Relaxed structures: Rb2Cd2OSe2

Films of Rb2Cd2OSe2 with (010) faces were cut to different thicknesses. Each has the bulk's composition, and bare surfaces. Indices refer to the conventional cell of the ordered crystal (C2/m). The in-plane lattice was held at the bulk's, and all atoms relaxed.

Rb2Cd2OSe2 (C2/m), relaxed in HSE06:
{"group": "C2/m", "cell": {"a": 13.248, "b": 4.31, "c": 7.944, "beta": 121.33}, "sites": [["Cd", "4i", 0.1778, 0, 0.0742], ["O", "2a", 0, 0, 0], ["Rb", "4i", 0.0502, 0.5, 0.2956], ["Se", "4i", 0.191, 0, 0.7358]]}

Rb2Cd2OSe2 (C2/m), relaxed in PBEsol:
{"group": "C2/m", "cell": {"a": 13.085, "b": 4.252, "c": 7.804, "beta": 121.47}, "sites": [["Cd", "4i", 0.1801, 0, 0.0762], ["O", "2a", 0, 0, 0], ["Rb", "4i", 0.0495, 0.5, 0.293], ["Se", "4i", 0.1875, 0, 0.7291]]}

The (010) surface of Rb2Cd2OSe2 (C2/m), 4.3 Å film, relaxed in HSE06:
14
Lattice="11.3678 -0.037 0 -0.7142 7.9122 0 0 0 15.1261" pbc="T T F"
Rb 9.444 1.794 5.511
Rb 1.21 6.081 5.511
O 0 0 6.106
Cd 1.356 1.205 7.136
Cd 9.298 6.67 7.136
Se 3.79 0.256 7.367
Se 6.863 7.619 7.367
Se 1.536 3.681 7.759
Se 9.117 4.194 7.759
Cd 3.971 2.733 7.99
Cd 6.683 5.142 7.99
O 5.327 3.938 9.02
Rb 7.251 2.106 9.615
Rb 3.403 5.769 9.615

The (010) surface of Rb2Cd2OSe2 (C2/m), 4.3 Å film, relaxed in PBEsol:
14
Lattice="11.2033 0.0004 0 -0.6785 7.7744 0 0 0 15.1261" pbc="T T F"
Rb 9.31 1.84 5.551
Rb 1.215 5.934 5.551
O 0 0 6.065
Cd 1.36 1.178 7.125
Cd 9.165 6.597 7.125
Se 3.805 0.271 7.259
Se 6.719 7.504 7.259
Se 1.457 3.617 7.867
Se 9.068 4.158 7.867
Cd 3.903 2.71 8.001
Cd 6.622 5.065 8.001
O 5.262 3.887 9.061
Rb 7.156 2.047 9.575
Rb 3.369 5.727 9.575

The (010) surface of Rb2Cd2OSe2 (C2/m), 4.3 Å film, relaxed in r2SCAN:
14
Lattice="11.3366 -0.0073 0 -0.6919 7.8255 0 0 0 15.1261" pbc="T T F"
Rb 9.419 1.83 5.488
Rb 1.226 5.988 5.488
O 0 0 6.068
Cd 1.346 1.197 7.131
Cd 9.299 6.621 7.131
Se 3.793 0.252 7.312
Se 6.852 7.566 7.312
Se 1.529 3.657 7.814
Se 9.116 4.161 7.814
Cd 3.976 2.712 7.995
Cd 6.668 5.107 7.995
O 5.322 3.909 9.058
Rb 7.24 2.072 9.638
Rb 3.405 5.746 9.638

The (010) surface of Rb2Cd2OSe2 (C2/m), 6.4 Å film, relaxed in HSE06:
21
Lattice="11.3678 -0.037 0 -0.7142 7.9122 0 0 0 17.2521" pbc="T T F"
Se 2.97 0.479 6.205
Se 7.684 7.397 6.205
Rb 10.816 1.832 6.58
Rb -0.163 6.043 6.58
Cd 3.634 2.86 6.717
Cd 7.019 5.015 6.717
O 5.327 3.938 6.964
O 0 0 8.626
Cd 2.006 0.755 8.626
Rb 6.464 1.87 8.626
Se 1.763 3.671 8.626
Se 8.891 4.205 8.626
Rb 4.189 6.005 8.626
Cd 8.648 7.12 8.626
O 5.327 3.938 10.289
Cd 3.634 2.86 10.535
Cd 7.019 5.015 10.535
Rb 10.816 1.832 10.672
Rb -0.163 6.043 10.672
Se 2.97 0.479 11.047
Se 7.684 7.397 11.047

The (010) surface of Rb2Cd2OSe2 (C2/m), 6.4 Å film, relaxed in PBEsol:
21
Lattice="11.2033 0.0004 0 -0.6785 7.7744 0 0 0 17.2521" pbc="T T F"
Se 2.934 0.451 6.207
Se 7.591 7.323 6.207
Rb 10.685 1.838 6.603
Rb -0.161 5.937 6.603
Cd 3.572 2.817 6.749
Cd 6.953 4.958 6.749
O 5.262 3.887 7.024
O 0 0 8.626
Cd 2.016 0.734 8.626
Rb 6.379 1.848 8.626
Se 1.717 3.629 8.626
Se 8.808 4.146 8.626
Rb 4.145 5.926 8.626
Cd 8.509 7.041 8.626
O 5.262 3.887 10.228
Cd 3.572 2.817 10.503
Cd 6.953 4.958 10.503
Rb 10.685 1.838 10.65
Rb -0.161 5.937 10.65
Se 2.934 0.451 11.045
Se 7.591 7.323 11.045

The (010) surface of Rb2Cd2OSe2 (C2/m), 6.4 Å film, relaxed in r2SCAN:
21
Lattice="11.3366 -0.0073 0 -0.6919 7.8255 0 0 0 17.2521" pbc="T T F"
Se 2.981 0.453 6.207
Se 7.664 7.365 6.207
Rb 10.802 1.858 6.576
Rb -0.157 5.96 6.576
Cd 3.624 2.838 6.736
Cd 7.021 4.981 6.736
O 5.322 3.909 6.998
O 0 0 8.626
Cd 2.015 0.732 8.626
Rb 6.435 1.829 8.626
Se 1.754 3.663 8.626
Se 8.891 4.155 8.626
Rb 4.21 5.99 8.626
Cd 8.63 7.086 8.626
O 5.322 3.909 10.254
Cd 3.624 2.838 10.516
Cd 7.021 4.981 10.516
Rb 10.802 1.858 10.676
Rb -0.157 5.96 10.676
Se 2.981 0.453 11.045
Se 7.664 7.365 11.045

The (010) surface of Rb2Cd2OSe2 (C2/m), 8.5 Å film, relaxed in HSE06:
28
Lattice="11.3678 -0.037 0 -0.7142 7.9122 0 0 0 19.3782" pbc="T T F"
Se 3.03 0.401 6.311
Se 7.623 7.474 6.311
Cd 3.647 2.824 6.64
Cd 7.006 5.051 6.64
Rb 10.793 1.817 6.65
Rb -0.14 6.059 6.65
O 5.327 3.938 6.911
Rb 6.316 1.878 8.529
Se 1.8 3.62 8.526
Se 8.854 4.255 8.526
Rb 4.338 5.998 8.529
O 0 0 8.68
Cd 1.968 0.78 8.72
Cd 8.685 7.096 8.72
Cd 3.358 3.158 10.658
O 5.327 3.938 10.699
Cd 7.295 4.717 10.658
Rb 10.379 2.023 10.849
Rb 0.275 5.852 10.849
Se 3.527 0.317 10.852
Se 7.127 7.558 10.852
O 0 0 12.467
Cd 1.68 1.114 12.738
Rb 5.901 2.084 12.728
Rb 4.752 5.791 12.728
Cd 8.974 6.762 12.738
Se 2.297 3.537 13.067
Se 8.357 4.339 13.067

The (010) surface of Rb2Cd2OSe2 (C2/m), 8.5 Å film, relaxed in PBEsol:
28
Lattice="11.2033 0.0004 0 -0.6785 7.7744 0 0 0 19.3782" pbc="T T F"
Se 3 0.365 6.338
Se 7.524 7.41 6.338
Rb 10.66 1.82 6.678
Cd 3.588 2.78 6.668
Cd 6.936 4.995 6.668
Rb -0.136 5.955 6.678
O 5.262 3.887 6.974
Se 1.755 3.582 8.525
Se 8.769 4.193 8.525
Rb 6.213 1.874 8.575
Rb 4.312 5.901 8.575
O 0 0 8.697
Cd 1.973 0.771 8.736
Cd 8.552 7.004 8.736
Cd 3.289 3.117 10.642
Cd 7.236 4.658 10.642
O 5.262 3.887 10.681
Rb 10.253 2.014 10.804
Rb 0.272 5.761 10.804
Se 3.507 0.305 10.853
Se 7.018 7.47 10.853
O 0 0 12.404
Cd 1.674 1.108 12.71
Rb 5.805 2.068 12.7
Rb 4.719 5.707 12.7
Cd 8.851 6.667 12.71
Se 2.262 3.522 13.04
Se 8.263 4.253 13.04

The (010) surface of Rb2Cd2OSe2 (C2/m), 8.5 Å film, relaxed in r2SCAN:
28
Lattice="11.3366 -0.0073 0 -0.6919 7.8255 0 0 0 19.3782" pbc="T T F"
Se 3.042 0.366 6.32
Se 7.602 7.452 6.32
Rb 10.781 1.841 6.644
Cd 3.643 2.795 6.641
Cd 7.002 5.024 6.641
Rb -0.136 5.977 6.644
O 5.322 3.909 6.932
Se 1.796 3.605 8.518
Se 8.849 4.213 8.518
Rb 6.271 1.862 8.557
Rb 4.373 5.957 8.557
O 0 0 8.693
Cd 1.978 0.763 8.725
Cd 8.666 7.055 8.725
Cd 3.344 3.146 10.653
O 5.322 3.909 10.685
Cd 7.301 4.672 10.653
Rb 10.388 2.04 10.821
Rb 0.257 5.778 10.821
Se 3.527 0.304 10.86
Se 7.118 7.514 10.86
O 0 0 12.446
Cd 1.679 1.115 12.737
Rb 5.878 2.061 12.734
Rb 4.767 5.757 12.734
Cd 8.965 6.704 12.737
Se 2.28 3.543 13.059
Se 8.365 4.275 13.059

The (010) surface of Rb2Cd2OSe2 (C2/m), 10.6 Å film, relaxed in HSE06:
35
Lattice="11.3678 -0.037 0 -0.7142 7.9122 0 0 0 21.5043" pbc="T T F"
Se 2.949 0.479 6.178
Se 7.705 7.397 6.178
Rb 10.765 1.838 6.61
Cd 3.633 2.863 6.631
Cd 7.021 5.012 6.631
Rb -0.112 6.037 6.61
O 5.327 3.938 6.959
Cd 1.969 0.811 8.609
Rb 6.274 1.922 8.627
Se 1.815 3.644 8.567
Se 8.838 4.231 8.567
Rb 4.38 5.953 8.627
Cd 8.685 7.064 8.609
O 0 0 8.68
Se 3.498 0.396 10.752
Rb 10.649 1.913 10.752
Cd 3.377 3.162 10.752
O 5.327 3.938 10.752
Cd 7.277 4.714 10.752
Rb 0.004 5.963 10.752
Se 7.156 7.479 10.752
O 0 0 12.824
Cd 1.969 0.811 12.896
Rb 6.274 1.922 12.877
Se 1.815 3.644 12.937
Se 8.838 4.231 12.937
Rb 4.38 5.953 12.877
Cd 8.685 7.064 12.896
O 5.327 3.938 14.545
Rb 10.765 1.838 14.894
Cd 3.633 2.863 14.874
Cd 7.021 5.012 14.874
Rb -0.112 6.037 14.894
Se 2.949 0.479 15.327
Se 7.705 7.397 15.327

The (010) surface of Rb2Cd2OSe2 (C2/m), 10.6 Å film, relaxed in PBEsol:
35
Lattice="11.2033 0.0004 0 -0.6785 7.7744 0 0 0 21.5043" pbc="T T F"
Se 2.913 0.452 6.203
Se 7.612 7.323 6.203
Rb 10.631 1.844 6.657
Cd 3.571 2.823 6.676
Cd 6.954 4.952 6.676
Rb -0.106 5.93 6.657
O 5.262 3.887 7.036
Cd 1.973 0.798 8.627
Se 1.771 3.607 8.592
Se 8.754 4.167 8.592
Cd 8.552 6.976 8.627
O 0 0 8.701
Rb 6.179 1.911 8.669
Rb 4.346 5.864 8.669
Se 3.482 0.382 10.752
Rb 10.515 1.902 10.752
Cd 3.311 3.12 10.752
O 5.262 3.887 10.752
Cd 7.214 4.655 10.752
Rb 0.01 5.872 10.752
Se 7.043 7.392 10.752
O 0 0 12.804
Rb 6.179 1.911 12.835
Rb 4.346 5.864 12.835
Cd 1.973 0.798 12.877
Se 1.771 3.607 12.913
Se 8.754 4.167 12.913
Cd 8.552 6.976 12.877
O 5.262 3.887 14.468
Rb 10.631 1.844 14.847
Cd 3.571 2.823 14.828
Cd 6.954 4.952 14.828
Rb -0.106 5.93 14.847
Se 2.913 0.452 15.302
Se 7.612 7.323 15.302

The (010) surface of Rb2Cd2OSe2 (C2/m), 10.6 Å film, relaxed in r2SCAN:
35
Lattice="11.3366 -0.0073 0 -0.6919 7.8255 0 0 0 21.5043" pbc="T T F"
Se 2.977 0.439 6.194
Se 7.668 7.379 6.194
Rb 10.751 1.864 6.611
Cd 3.626 2.835 6.642
Cd 7.019 4.983 6.642
Rb -0.106 5.954 6.611
O 5.322 3.909 6.982
Cd 1.977 0.795 8.612
Rb 6.242 1.89 8.631
Se 1.809 3.633 8.568
Se 8.836 4.185 8.568
Rb 4.403 5.928 8.631
Cd 8.668 7.023 8.612
O 0 0 8.678
Se 3.502 0.387 10.752
Rb 10.638 1.928 10.752
Cd 3.363 3.154 10.752
O 5.322 3.909 10.752
Cd 7.281 4.664 10.752
Rb 0.007 5.89 10.752
Se 7.143 7.432 10.752
O 0 0 12.826
Cd 1.977 0.795 12.892
Rb 6.242 1.89 12.874
Se 1.809 3.633 12.936
Se 8.836 4.185 12.936
Rb 4.403 5.928 12.874
Cd 8.668 7.023 12.892
O 5.322 3.909 14.522
Rb 10.751 1.864 14.893
Cd 3.626 2.835 14.862
Cd 7.019 4.983 14.862
Rb -0.106 5.954 14.893
Se 2.977 0.439 15.31
Se 7.668 7.379 15.31
